Relaxed structures: Sr4Pt3P

In Sr4Pt3P, one Sr atom in 16 (next to 4 P and 3 Pt) was replaced by Na, La or Hf. All runs used one cell of 32 atoms, in which the atoms and the lattice relaxed.

Na substituting for Sr (next to 4 P and 3 Pt) in Sr4Pt3P (Pmm2), 1 in 16, relaxed in r2SCAN:
{"group": "Fmm2", "cell": {"a": 8.889, "b": 17.624, "c": 21.767}, "sites": [["Na", "4a", 0, 0, 0.9972], ["P", "16e", 0.2478, 0.126, 0.5506], ["Pt", "4a", 0, 0, 0.3609], ["Pt", "4a", 0, 0, 0.8577], ["Pt", "8b", 0.25, 0.25, 0.0939], ["Pt", "8c", 0, 0.1244, 0.2856], ["Pt", "8c", 0, 0.126, 0.7851], ["Pt", "8c", 0, 0.2487, 0.3607], ["Pt", "8d", 0.2444, 0, 0.0876], ["Sr", "4a", 0, 0, 0.5001], ["Sr", "8b", 0.25, 0.25, 0.2522], ["Sr", "8c", 0, 0.1223, 0.1417], ["Sr", "8c", 0, 0.1233, 0.6442], ["Sr", "8c", 0, 0.2489, 0.5005], ["Sr", "8d", 0.2487, 0, 0.2528], ["Sr", "16e", 0.2448, 0.1232, 0.8938]]}

Na substituting for Sr (next to 4 P and 3 Pt) in Sr4Pt3P (Pmm2), 1 in 16, relaxed in PBEsol:
{"group": "Fmm2", "cell": {"a": 8.798, "b": 17.467, "c": 21.533}, "sites": [["Na", "4a", 0, 0, 0.9962], ["P", "16e", 0.2474, 0.1259, 0.5506], ["Pt", "4a", 0, 0, 0.3601], ["Pt", "4a", 0, 0, 0.8562], ["Pt", "8b", 0.25, 0.25, 0.0944], ["Pt", "8c", 0, 0.1244, 0.2862], ["Pt", "8c", 0, 0.1263, 0.7859], ["Pt", "8c", 0, 0.2486, 0.36], ["Pt", "8d", 0.2445, 0, 0.0883], ["Sr", "4a", 0, 0, 0.4997], ["Sr", "8b", 0.25, 0.25, 0.2519], ["Sr", "8c", 0, 0.1227, 0.142], ["Sr", "8c", 0, 0.1231, 0.6447], ["Sr", "8c", 0, 0.2484, 0.5002], ["Sr", "8d", 0.2481, 0, 0.2522], ["Sr", "16e", 0.2452, 0.1233, 0.8939]]}

La substituting for Sr (next to 4 P and 3 Pt) in Sr4Pt3P (Pmm2), 1 in 16, relaxed in r2SCAN:
{"group": "Fmm2", "cell": {"a": 8.797, "b": 17.667, "c": 21.913}, "sites": [["La", "4a", 0, 0, 0.0008], ["P", "16e", 0.2471, 0.125, 0.0462], ["Pt", "4a", 0, 0, 0.3601], ["Pt", "4a", 0, 0, 0.8713], ["Pt", "8b", 0.25, 0.25, 0.092], ["Pt", "8c", 0, 0.1217, 0.7873], ["Pt", "8c", 0, 0.1255, 0.2856], ["Pt", "8c", 0, 0.2487, 0.8599], ["Pt", "8d", 0.2468, 0, 0.0921], ["Sr", "4a", 0, 0, 0.4992], ["Sr", "8b", 0.25, 0.25, 0.2528], ["Sr", "8c", 0, 0.1254, 0.6427], ["Sr", "8c", 0, 0.1259, 0.1443], ["Sr", "8c", 0, 0.2493, 0.9991], ["Sr", "8d", 0.2486, 0, 0.753], ["Sr", "16e", 0.2475, 0.1259, 0.392]]}

La substituting for Sr (next to 4 P and 3 Pt) in Sr4Pt3P (Pmm2), 1 in 16, relaxed in PBEsol:
{"group": "Fmm2", "cell": {"a": 8.719, "b": 17.492, "c": 21.629}, "sites": [["La", "4a", 0, 0, 0.0009], ["P", "16e", 0.2467, 0.1249, 0.0462], ["Pt", "4a", 0, 0, 0.3592], ["Pt", "4a", 0, 0, 0.8704], ["Pt", "8b", 0.25, 0.25, 0.0921], ["Pt", "8c", 0, 0.1211, 0.7879], ["Pt", "8c", 0, 0.1255, 0.2863], ["Pt", "8c", 0, 0.2485, 0.8588], ["Pt", "8d", 0.2468, 0, 0.0929], ["Sr", "4a", 0, 0, 0.4991], ["Sr", "8b", 0.25, 0.25, 0.2524], ["Sr", "8c", 0, 0.1254, 0.6428], ["Sr", "8c", 0, 0.1258, 0.1445], ["Sr", "8c", 0, 0.2491, 0.9986], ["Sr", "8d", 0.2485, 0, 0.7525], ["Sr", "16e", 0.2477, 0.1257, 0.3925]]}

Hf substituting for Sr (next to 4 P and 3 Pt) in Sr4Pt3P (Pmm2), 1 in 16, relaxed in r2SCAN (doubtful: the result may have an error that comes from the set-up or the analysis):
32
Lattice="-0.0002 -8.7421 0.0001 8.8457 -4.3708 -0.1057 -0.1302 4.371 10.9059" pbc="T T T"
Sr 4.42 -4.372 -0.025
Sr 0 -4.373 0.064
Sr 2.095 -6.616 2.201
Sr 2.095 -2.13 2.202
Sr 6.525 -10.895 2.285
Sr 6.524 -6.593 2.285
Pt 8.661 -4.373 2.476
Pt 8.764 -8.744 2.948
Pt 4.292 -8.744 2.982
Pt 4.342 -4.373 3.01
Pt 6.649 -4.373 4.549
Pt 2.012 -0.002 4.529
Pt 6.537 -8.744 4.587
Pt 2.133 -4.373 4.617
Sr 8.78 -10.936 5.224
Sr 8.781 -6.552 5.223
Sr 4.336 -6.53 5.311
Sr 4.336 -2.216 5.312
Sr 6.548 -8.743 7.646
Sr 2.209 -0.001 7.701
Sr 2.138 -4.374 7.762
Sr 6.613 -4.374 7.76
Pt 4.432 -6.57 8.737
Pt 4.432 -2.176 8.738
Pt 0.056 2.423 9.249
Pt 0.056 -2.428 9.25
P 2.28 -2.151 9.849
P 6.579 -6.705 9.949
P 6.58 -2.041 9.947
P 2.28 2.147 9.851
Sr 4.306 -4.374 10.831
Hf 8.128 -0.002 10.797

Hf substituting for Sr (next to 4 P and 3 Pt) in Sr4Pt3P (Pmm2), 1 in 16, relaxed in PBEsol (doubtful: the result may have an error that comes from the set-up or the analysis):
32
Lattice="0 -8.6845 0 8.7594 -4.3422 -0.1022 -0.1266 4.3422 10.7461" pbc="T T T"
Sr 4.385 -4.344 -0.014
Sr 0.006 -4.345 0.061
Sr 6.467 -10.826 2.243
Sr 2.072 -6.569 2.168
Sr 6.467 -6.547 2.243
Sr 2.072 -2.119 2.168
Pt 8.581 -4.344 2.478
Pt 8.674 -8.686 2.927
Pt 4.239 -8.686 2.973
Pt 4.319 -4.344 2.995
Pt 1.962 -0.002 4.442
Pt 6.47 -8.686 4.506
Pt 2.118 -4.344 4.531
Pt 6.604 -4.344 4.475
Sr 8.692 -10.857 5.174
Sr 4.297 -6.487 5.248
Sr 8.693 -6.516 5.174
Sr 4.297 -2.202 5.248
Sr 6.483 -8.686 7.53
Sr 2.121 -4.345 7.643
Sr 6.566 -4.345 7.645
Sr 2.175 0 7.579
Pt 4.394 -6.522 8.616
Pt 4.394 -2.167 8.616
Pt 0.046 -2.407 9.075
Pt 0.046 2.403 9.076
P 2.259 -2.129 9.697
P 2.259 2.125 9.7
P 6.515 -6.657 9.789
P 6.515 -2.031 9.788
Hf 8.065 -0.002 10.642
Sr 4.264 -4.344 10.691
